Relaxed structures: CeCu2Ge2

Films of CeCu2Ge2 with (100) faces were cut to different thicknesses. Each has the bulk's composition, and bare surfaces. Indices refer to the conventional cell of the ordered crystal (I4/mmm). The in-plane lattice was held at the bulk's, and all atoms relaxed.

The (100) surface of CeCu2Ge2 (I4/mmm), 4.2 Å film, spin-polarized, relaxed in PBE (doubtful):
10
Lattice="4.1645 0 0 0 10.2129 0 0 0 15.0814" pbc="T T F"
Ge 2.082 1.35 6.326
Ge 2.082 8.863 6.326
Cu 0 2.578 6.622
Cu 0 7.635 6.622
Ce 2.082 5.106 6.849
Ce 0 0 8.233
Cu 2.082 2.529 8.459
Cu 2.082 7.684 8.459
Ge 0 3.757 8.755
Ge 0 6.456 8.755
